Relaxed structures: ZrTiSi4

In ZrTiSi4, every Zr atom was replaced by Nb or Hf. Each began in the structure of ZrTiSi4, and the atoms and the lattice relaxed within its symmetry.

ZrTiSi4 (C2/m), relaxed in LDA (GPAW):
{"group": "C2/m", "cell": {"a": 13.904, "b": 3.58, "c": 7.171, "beta": 90.09}, "sites": [["Si", "4i", 0.0568, 0.5, 0.366], ["Si", "4i", 0.0585, 0.5, 0.8835], ["Si", "4i", 0.247, 0.5, 0.1215], ["Si", "4i", 0.2474, 0, 0.3701], ["Ti", "4i", 0.1047, 0, 0.1232], ["Zr", "4i", 0.1031, 0, 0.6266]]}

ZrTiSi4 (C2/m), relaxed in PBE (CP2K):
{"group": "C2/m", "cell": {"a": 14.26, "b": 3.636, "c": 7.253, "beta": 90.09}, "sites": [["Si", "4i", 0.0556, 0.5, 0.3663], ["Si", "4i", 0.0576, 0.5, 0.8834], ["Si", "4i", 0.2471, 0.5, 0.1217], ["Si", "4i", 0.2477, 0, 0.3705], ["Ti", "4i", 0.1058, 0, 0.1235], ["Zr", "4i", 0.104, 0, 0.6263]]}

NbTiSi4 (C2/m), relaxed in PBE (CP2K):
{"group": "C2/m", "cell": {"a": 13.9, "b": 3.553, "c": 7.192, "beta": 90.07}, "sites": [["Nb", "4i", 0.1072, 0, 0.625], ["Si", "4i", 0.0573, 0.5, 0.8774], ["Si", "4i", 0.0593, 0.5, 0.3724], ["Si", "4i", 0.2475, 0, 0.3721], ["Si", "4i", 0.2481, 0.5, 0.1228], ["Ti", "4i", 0.1053, 0, 0.1248]]}

HfTiSi4 (C2/m), relaxed in LDA (GPAW) (doubtful):
{"group": "C2/m", "cell": {"a": 13.803, "b": 3.569, "c": 7.155, "beta": 90.08}, "sites": [["Hf", "4i", 0.1029, 0, 0.6263], ["Si", "4i", 0.0569, 0.5, 0.367], ["Si", "4i", 0.059, 0.5, 0.8829], ["Si", "4i", 0.2474, 0.5, 0.1218], ["Si", "4i", 0.2477, 0, 0.3711], ["Ti", "4i", 0.1047, 0, 0.1234]]}

HfTiSi4 (C2/m), relaxed in PBE (CP2K):
{"group": "C2/m", "cell": {"a": 14.168, "b": 3.623, "c": 7.222, "beta": 90.08}, "sites": [["Hf", "4i", 0.104, 0, 0.6261], ["Si", "4i", 0.0558, 0.5, 0.3674], ["Si", "4i", 0.0581, 0.5, 0.8827], ["Si", "4i", 0.2474, 0.5, 0.1221], ["Si", "4i", 0.2481, 0, 0.3714], ["Ti", "4i", 0.1059, 0, 0.1237]]}

NbTiSi4 (C2/m), held on the lattice of ZrTiSi4, relaxed in LDA (GPAW):
{"group": "C2/m", "cell": {"a": 13.903, "b": 3.58, "c": 7.172, "beta": 90.09}, "sites": [["Nb", "4i", 0.1072, 0, 0.6245], ["Si", "4i", 0.0573, 0.5, 0.8772], ["Si", "4i", 0.0593, 0.5, 0.3727], ["Si", "4i", 0.2481, 0, 0.3724], ["Si", "4i", 0.2482, 0.5, 0.1229], ["Ti", "4i", 0.1057, 0, 0.1252]]}

NbTiSi4 (C2/m), held on the lattice of ZrTiSi4, relaxed in PBE (CP2K):
{"group": "C2/m", "cell": {"a": 14.26, "b": 3.636, "c": 7.253, "beta": 90.09}, "sites": [["Nb", "4i", 0.1087, 0, 0.6243], ["Si", "4i", 0.0564, 0.5, 0.8764], ["Si", "4i", 0.0588, 0.5, 0.3733], ["Si", "4i", 0.2482, 0.5, 0.1232], ["Si", "4i", 0.2484, 0, 0.3726], ["Ti", "4i", 0.1069, 0, 0.1251]]}
